Computed properties of Cd2ScGe (P4/mmm)

Cd2ScGe was modelled from Mg2ScGe (P4/mmm) by replacing Mg by Cd.

PBEsol: plane-wave DFT (our DFT code), gave the structure
HSE06: hybrid DFT (our DFT code), relaxed for itself

Computing times, on virtual CPUs of a shared AMD EPYC server
Method | k-points | One run
PBEsol (our DFT code) | 9×9×8 | 18 s on 1 CPU
r2SCAN (our DFT code) | 9×9×8 | 36 s on 1 CPU
MS0 (VASP) | 9×9×8 | not given
HSE06 (our DFT code) | 7×7×7 | 46 s on 2 CPUs
One run is the wall time to compute the 4-atom cell from scratch, at fixed geometry with those k-points, plus any analysis of its bands, orbitals and charges, which differs between methods.

The plasma energy is the unscreened one, from the bands' slopes on the Fermi surface, which was sampled on a fine grid of its own, and not on the k-mesh. It is not the plasmon's energy, which is shifted by transitions between bands. Among metals that have been measured, Drude fits to optical data mostly come within 10% of such values for simple and noble metals. They are up to about 40% lower for transition metals and their compounds, and lower still for strongly correlated ones. The mean over directions is a root mean square. The product ρλ of resistivity and mean free path follows from the Fermi surface alone, which was sampled on a fine grid of its own, and not on the k-mesh. It assumes one mean free path λ for all electrons, and gives neither ρ nor λ by itself. The smaller it is, the less resistivity a thin film's or wire's surfaces add. As a guide to real films it is rough: among metals that have been measured, fits to resistivity against thickness match it for some, and are larger for most, at times tenfold. The mean over directions is a harmonic one. HSE06 tends to make a metal's bands too wide and its moments too large, so a GGA is often nearer to measurement.

The crystal is tetragonal, P4/mmm (No. 123), with a = 4.096 Å, c = 4.607 Å. Its sites are Cd 2e (0, 1/2, 1/2); Sc 1a (0, 0, 0); Ge 1c (1/2, 1/2, 0).

At 0 K, PBEsol finds an imaginary vibration in a supercell of 864 atoms, which may only come from too few k-points, though PBEsol in the program VASP finds no imaginary vibration at the zone centre.

Method | Formation energy (eV/atom) | Volume per atom (Å³) | Drude plasma energy (mean over directions), in eV | Resistivity times mean free path, ρλ (mean over directions), in 10⁻¹⁶ Ω m²
PBEsol | −0.376 | 19.32 | 5.71 | 12.9
HSE06 | −0.341 | 20.21 | n/a | n/a

It has no band gap in PBEsol. It has none in HSE06 either.